Relaxed structures: Pb4SeTe3

One point defect at a time was put into Pb4SeTe3: Se vacancy; Te vacancy (site 1 of 3); Pb vacancy (site 2 of 5). The perfect cell has 48 atoms. Its lattice was held, and the atoms relaxed.

Pb4SeTe3 (C2/m), relaxed in r2SCAN:
{"group": "C2/m", "cell": {"a": 7.894, "b": 4.558, "c": 29.864, "beta": 95.06}, "sites": [["Pb", "2a", 0, 0, 0], ["Pb", "2d", 0, 0.5, 0.5], ["Pb", "4i", 0.1238, 0.5, 0.8714], ["Pb", "4i", 0.1289, 0, 0.3864], ["Pb", "4i", 0.2475, 0, 0.7426], ["Se", "4i", 0.1856, 0, 0.557], ["Te", "4i", 0.0593, 0.5, 0.6783], ["Te", "4i", 0.0644, 0, 0.1929], ["Te", "4i", 0.1881, 0.5, 0.0643]]}

Pb4SeTe3 (C2/m), relaxed in PBEsol:
{"group": "C2/m", "cell": {"a": 7.785, "b": 4.495, "c": 29.463, "beta": 95.05}, "sites": [["Pb", "2a", 0, 0, 0], ["Pb", "2d", 0, 0.5, 0.5], ["Pb", "4i", 0.1238, 0.5, 0.8713], ["Pb", "4i", 0.129, 0, 0.3867], ["Pb", "4i", 0.2475, 0, 0.7425], ["Se", "4i", 0.1856, 0, 0.557], ["Te", "4i", 0.0593, 0.5, 0.6782], ["Te", "4i", 0.0644, 0, 0.1929], ["Te", "4i", 0.1881, 0.5, 0.0643]]}

A neutral Se vacancy in Pb4SeTe3 (C2/m), 48-atom cell, relaxed in r2SCAN:
47
Lattice="-6.8368 -3.9472 0 -6.8368 3.9472 0 2.2789 -1.3157 -29.7481" pbc="T T T"
Te -9.121 0.003 -27.834
Te -4.563 0.003 -27.834
Te -0.002 0.001 -27.834
Pb -4.562 -2.639 -25.905
Pb -6.833 1.323 -25.905
Pb -2.291 1.322 -25.903
Te -6.843 -1.313 -23.977
Te -2.285 -1.312 -23.977
Te -4.565 2.636 -24.001
Pb -9.117 0.004 -22.056
Pb -4.562 -0.001 -22.056
Pb -0.012 0.007 -22.056
Te -4.565 -2.569 -20.133
Te -6.895 1.291 -20.133
Te -2.238 1.292 -20.129
Pb -6.839 -1.306 -18.201
Pb -2.289 -1.319 -18.201
Pb -4.564 2.635 -18.21
Se -9.211 -0.058 -16.524
Se 0.069 -0.04 -16.506
Se -4.556 0.112 -16.524
Pb -4.564 -3.006 -14.778
Pb -6.516 1.508 -14.778
Pb -2.555 1.475 -14.813
Se -6.827 -1.313 -13.192
Se -2.276 -1.325 -13.192
Pb -4.547 -0.19 -11.578
Pb -8.946 0.085 -11.578
Pb -0.149 0.086 -11.583
Te -4.556 -2.648 -9.641
Te -6.822 1.322 -9.641
Te -2.283 1.318 -9.635
Pb -6.831 -1.32 -7.729
Pb -2.272 -1.318 -7.729
Pb -4.547 2.625 -7.661
Te -9.114 -0.001 -5.783
Te -4.556 -0.001 -5.783
Te 0 0 -5.785
Pb -4.555 -2.635 -3.853
Pb -6.833 1.315 -3.853
Pb -2.276 1.314 -3.854
Te -6.838 -1.314 -1.932
Te -2.281 -1.316 -1.932
Te -4.558 2.632 -1.937
Pb -9.116 0.001 -0.005
Pb -4.559 0 -0.005
Pb -0.001 0 -0.002

A neutral Se vacancy in Pb4SeTe3 (C2/m), 48-atom cell, relaxed in PBEsol:
47
Lattice="-6.7422 -3.8926 0 -6.7422 3.8926 0 2.2474 -1.2975 -29.3483" pbc="T T T"
Te -8.989 0.004 -27.465
Te -4.498 -0.003 -27.465
Te 0.002 -0.001 -27.466
Pb -2.252 1.3 -25.553
Pb -4.495 -2.601 -25.547
Pb -6.738 1.301 -25.547
Te -6.743 -1.299 -23.657
Te -2.247 -1.296 -23.657
Te -4.494 2.594 -23.65
Pb -8.983 0.005 -21.739
Pb -4.496 -0.008 -21.739
Pb -0.007 0.004 -21.74
Te -4.495 -2.595 -19.839
Te -6.742 1.298 -19.839
Te -2.246 1.297 -19.839
Pb -6.743 -1.296 -17.932
Pb -2.249 -1.298 -17.932
Pb -4.497 2.596 -17.904
Se -0.02 0.012 -16.252
Se -8.978 -0.002 -16.248
Se -4.487 -0.01 -16.248
Pb -4.499 -2.643 -14.586
Pb -6.703 1.325 -14.586
Pb -2.292 1.323 -14.59
Se -6.737 -1.292 -13.008
Se -2.25 -1.305 -13.008
Pb -9.016 -0.015 -11.432
Pb -4.495 0.03 -11.432
Pb 0.039 -0.023 -11.439
Te -4.498 -2.579 -9.555
Te -6.758 1.293 -9.555
Te -2.228 1.286 -9.549
Pb -4.487 2.59 -7.672
Pb -6.745 -1.299 -7.6
Pb -2.247 -1.294 -7.6
Te -8.994 -0.002 -5.737
Te -4.495 0.004 -5.737
Te 0.003 -0.002 -5.738
Pb -4.495 -2.584 -3.815
Pb -6.752 1.293 -3.815
Pb -2.237 1.292 -3.818
Te -6.743 -1.298 -1.922
Te -2.248 -1.296 -1.922
Te -4.493 2.594 -1.937
Pb -8.996 -0.002 -0.009
Pb -4.496 0.006 -0.009
Pb -6.737 3.89 -0.008

A neutral Te vacancy (site 1 of 3) in Pb4SeTe3 (C2/m), 48-atom cell, relaxed in r2SCAN:
47
Lattice="-6.8368 -3.9472 0 -6.8368 3.9472 0 2.2789 -1.3157 -29.7481" pbc="T T T"
Pb -11.381 -1.309 -29.695
Pb -6.836 -1.331 -29.695
Pb -2.291 -1.309 -29.694
Te -6.838 -3.938 -27.81
Te -9.124 -0.004 -27.81
Te -4.551 -0.004 -27.813
Pb -4.555 -2.631 -25.911
Pb -2.278 1.313 -25.911
Pb -6.841 1.318 -25.739
Te -11.372 -1.302 -23.966
Te -6.837 -1.343 -23.966
Te -2.305 -1.301 -23.968
Pb 0.002 -0.402 -22.019
Pb -8.767 0.199 -22.019
Pb -4.912 0.204 -22.021
Te -9.117 -2.627 -20.255
Te -4.563 -2.633 -20.255
Pb -6.834 -1.476 -18.34
Pb -11.254 -1.238 -18.34
Pb -2.411 -1.24 -18.337
Se -6.844 -3.819 -16.658
Se -9.231 -0.058 -16.658
Se -4.441 -0.067 -16.657
Pb -4.552 -2.633 -14.924
Pb -2.275 1.311 -14.924
Pb -6.835 1.315 -14.826
Se -2.212 -1.354 -13.234
Se -6.839 -1.233 -13.233
Se -4.631 2.592 -13.233
Pb -9.098 0.005 -11.489
Pb -4.572 0.008 -11.488
Pb 0.005 -0.018 -11.489
Te -4.56 -2.63 -9.589
Te -6.839 1.317 -9.615
Te -2.281 1.317 -9.589
Pb -11.378 -1.308 -7.635
Pb -6.835 -1.334 -7.635
Pb -2.292 -1.308 -7.629
Te -9.117 0 -5.749
Te -4.561 0.002 -5.75
Te -0.001 0.001 -5.749
Pb -4.548 -2.628 -3.79
Pb -6.843 1.32 -3.783
Pb -2.277 1.306 -3.79
Te -6.838 -1.314 -1.907
Te -2.28 -1.315 -1.904
Te -4.56 2.632 -1.907

A neutral Te vacancy (site 1 of 3) in Pb4SeTe3 (C2/m), 48-atom cell, relaxed in PBEsol:
47
Lattice="-6.7422 -3.8926 0 -6.7422 3.8926 0 2.2474 -1.2975 -29.3483" pbc="T T T"
Pb -11.219 -1.287 -29.293
Pb -6.742 -1.318 -29.293
Pb -2.264 -1.288 -29.29
Te -8.969 0.011 -27.406
Te -4.515 0.012 -27.408
Te 0.001 -0.024 -27.406
Pb -4.492 -2.594 -25.55
Pb -2.247 1.295 -25.55
Pb -6.75 1.302 -25.36
Te -6.741 -1.385 -23.599
Te -11.16 -1.255 -23.599
Te -2.327 -1.251 -23.599
Pb 0 -0.281 -21.691
Pb -8.746 0.141 -21.691
Pb -4.752 0.149 -21.691
Te -8.99 -2.592 -19.992
Te -4.498 -2.596 -19.992
Pb -6.741 -1.378 -18.086
Pb -11.167 -1.258 -18.086
Pb -2.306 -1.264 -18.088
Se -6.747 -3.848 -16.455
Se -9.03 -0.018 -16.455
Se -4.448 -0.027 -16.453
Pb -4.493 -2.594 -14.722
Pb -6.74 1.296 -14.719
Pb -2.248 1.295 -14.722
Se -6.741 -1.273 -13.075
Se -2.229 -1.308 -13.073
Se -4.516 2.582 -13.075
Pb -6.741 -3.89 -11.371
Pb -8.991 -0.003 -11.371
Pb -4.492 -0.001 -11.369
Te -4.494 -2.595 -9.479
Te -6.744 1.299 -9.485
Te -2.248 1.297 -9.479
Pb -6.741 -1.297 -7.556
Pb -4.494 2.593 -7.556
Pb -2.247 -1.298 -7.549
Te -6.74 -3.89 -5.67
Te -8.99 -0.003 -5.67
Te -4.498 0.002 -5.67
Pb -4.486 -2.592 -3.747
Pb -6.749 1.301 -3.748
Pb -2.246 1.288 -3.747
Te -6.741 -1.296 -1.872
Te -4.495 2.594 -1.872
Te -2.248 -1.297 -1.848

A neutral Pb vacancy (site 2 of 5) in Pb4SeTe3 (C2/m), 48-atom cell, relaxed in r2SCAN:
47
Lattice="-6.8368 -3.9472 0 -6.8368 3.9472 0 2.2789 -1.3157 -29.7481" pbc="T T T"
Pb -6.837 -1.361 -29.61
Pb -11.355 -1.293 -29.61
Pb -2.342 -1.279 -29.605
Te -6.843 -3.928 -27.823
Te -9.136 -0.004 -27.823
Te -4.56 0.001 -27.804
Pb -9.106 -2.625 -25.916
Pb -4.559 -2.643 -25.916
Te -11.376 -1.313 -24.034
Te -6.83 -1.333 -24.034
Te -2.283 -1.313 -24.048
Pb -6.826 -3.898 -22.236
Pb -9.153 -0.034 -22.236
Pb -4.486 -0.042 -22.233
Te -9.11 -2.626 -20.209
Te -4.56 -2.64 -20.209
Te -6.825 1.309 -20.166
Pb -6.815 -1.282 -18.342
Pb -2.221 -1.349 -18.336
Pb -4.576 2.596 -18.342
Se -9.093 0.026 -16.564
Se -4.581 0.013 -16.563
Se -0.011 -0.033 -16.564
Pb -4.532 -2.641 -14.918
Pb -6.819 1.305 -14.921
Pb -2.258 1.298 -14.918
Se -11.382 -1.295 -13.165
Se -6.849 -1.337 -13.165
Se -2.308 -1.299 -13.176
Pb -6.825 -3.937 -11.502
Pb -9.119 -0.015 -11.502
Pb -4.549 -0.005 -11.504
Te -9.125 -2.623 -9.561
Te -4.57 -2.627 -9.561
Te -6.844 1.32 -9.549
Pb -6.841 -1.307 -7.628
Pb -2.284 -1.313 -7.616
Pb -4.568 2.631 -7.628
Te -9.122 0.014 -5.727
Te -4.566 0.005 -5.729
Te -0.015 -0.002 -5.727
Pb -6.873 1.337 -3.752
Pb -4.54 -2.609 -3.749
Pb -2.289 1.289 -3.749
Te -11.401 -1.306 -1.885
Te -6.848 -1.315 -1.885
Te -2.296 -1.306 -1.92

A neutral Pb vacancy (site 2 of 5) in Pb4SeTe3 (C2/m), 48-atom cell, relaxed in PBEsol:
47
Lattice="-6.7422 -3.8926 0 -6.7422 3.8926 0 2.2474 -1.2975 -29.3483" pbc="T T T"
Pb -11.2 -1.278 -29.215
Pb -6.741 -1.339 -29.215
Pb -2.3 -1.267 -29.211
Te -8.989 0.002 -27.428
Te -4.509 0.008 -27.413
Te -0.002 -0.002 -27.428
Pb -8.982 -2.587 -25.567
Pb -4.497 -2.606 -25.567
Te -6.736 -1.291 -23.725
Te -2.232 -1.306 -23.734
Te -4.497 2.587 -23.725
Pb -6.738 -3.848 -21.932
Pb -9.026 -0.026 -21.932
Pb -4.436 -0.034 -21.928
Te -8.983 -2.589 -19.941
Te -4.496 -2.604 -19.941
Te -6.729 1.29 -19.929
Pb -6.731 -1.272 -18.087
Pb -2.211 -1.319 -18.091
Pb -4.511 2.572 -18.087
Se -8.98 0.013 -16.353
Se -4.497 0.001 -16.353
Se -0.006 -0.015 -16.353
Pb -4.488 -2.598 -14.723
Pb -6.733 1.292 -14.716
Pb -2.242 1.293 -14.723
Se -11.231 -1.289 -12.996
Se -6.747 -1.307 -12.996
Se -2.256 -1.293 -13.004
Pb -6.741 -3.887 -11.355
Pb -8.994 -0.004 -11.355
Pb -4.496 0.001 -11.358
Te -8.994 -2.591 -9.432
Te -4.5 -2.593 -9.432
Te -6.745 1.299 -9.425
Pb -6.746 -1.294 -7.524
Pb -2.257 -1.292 -7.522
Pb -4.5 2.597 -7.524
Te -8.989 0.007 -5.643
Te -4.503 0.005 -5.643
Te -0.006 -0.004 -5.643
Pb -4.482 -2.578 -3.701
Pb -6.768 1.313 -3.694
Pb -2.255 1.278 -3.701
Te -2.261 -1.29 -1.859
Te -11.237 -1.291 -1.845
Te -6.748 -1.301 -1.845
